Relaxed structures: HfNbTi2Si4

Biaxial strain was applied to HfNbTi2Si4 in the (100) plane. Positive strain is tensile. Indices refer to the conventional cell of the ordered crystal (Pmmm). The atoms and the rest of the lattice relaxed, so that the only stress is the imposed one.

HfNbTi2Si4 (Pmmm), unstable to distortion according to a learned potential, relaxed in PBEsol (VASP):
{"group": "Pmmm", "cell": {"a": 3.625, "b": 4.42, "c": 7.588}, "sites": [["Hf", "1e", 0, 0.5, 0], ["Nb", "1d", 0.5, 0, 0.5], ["Si", "2q", 0, 0, 0.2499], ["Si", "2t", 0.5, 0.5, 0.2594], ["Ti", "1b", 0.5, 0, 0], ["Ti", "1g", 0, 0.5, 0.5]]}

HfNbTi2Si4 (Pmmm), -1.6% biaxial strain in the (100) plane, relaxed in PBEsol (VASP):
{"group": "Pmmm", "cell": {"a": 3.684, "b": 4.349, "c": 7.466}, "sites": [["Hf", "1e", 0, 0.5, 0], ["Nb", "1d", 0.5, 0, 0.5], ["Si", "2q", 0, 0, 0.2501], ["Si", "2t", 0.5, 0.5, 0.2589], ["Ti", "1b", 0.5, 0, 0], ["Ti", "1g", 0, 0.5, 0.5]]}

HfNbTi2Si4 (Pmmm), -0.8% biaxial strain in the (100) plane, relaxed in PBEsol (VASP):
{"group": "Pmmm", "cell": {"a": 3.654, "b": 4.384, "c": 7.527}, "sites": [["Hf", "1e", 0, 0.5, 0], ["Nb", "1d", 0.5, 0, 0.5], ["Si", "2q", 0, 0, 0.25], ["Si", "2t", 0.5, 0.5, 0.2592], ["Ti", "1b", 0.5, 0, 0], ["Ti", "1g", 0, 0.5, 0.5]]}

HfNbTi2Si4 (Pmmm), +0.8% biaxial strain in the (100) plane, relaxed in PBEsol (VASP):
{"group": "Pmmm", "cell": {"a": 3.598, "b": 4.455, "c": 7.649}, "sites": [["Hf", "1e", 0, 0.5, 0], ["Nb", "1d", 0.5, 0, 0.5], ["Si", "2q", 0, 0, 0.2498], ["Si", "2t", 0.5, 0.5, 0.2596], ["Ti", "1b", 0.5, 0, 0], ["Ti", "1g", 0, 0.5, 0.5]]}

HfNbTi2Si4 (Pmmm), +1.6% biaxial strain in the (100) plane, relaxed in PBEsol (VASP):
{"group": "Pmmm", "cell": {"a": 3.571, "b": 4.49, "c": 7.709}, "sites": [["Hf", "1e", 0, 0.5, 0], ["Nb", "1d", 0.5, 0, 0.5], ["Si", "2q", 0, 0, 0.2498], ["Si", "2t", 0.5, 0.5, 0.2597], ["Ti", "1b", 0.5, 0, 0], ["Ti", "1g", 0, 0.5, 0.5]]}

HfNbTi2Si4 (Pmmm), +1.6% biaxial strain in the (100) plane, other dimensions held, relaxed in PBEsol (VASP):
{"group": "Pmmm", "cell": {"a": 3.625, "b": 4.49, "c": 7.709}, "sites": [["Hf", "1e", 0, 0.5, 0], ["Nb", "1d", 0.5, 0, 0.5], ["Si", "2q", 0, 0, 0.25], ["Si", "2t", 0.5, 0.5, 0.2597], ["Ti", "1b", 0.5, 0, 0], ["Ti", "1g", 0, 0.5, 0.5]]}
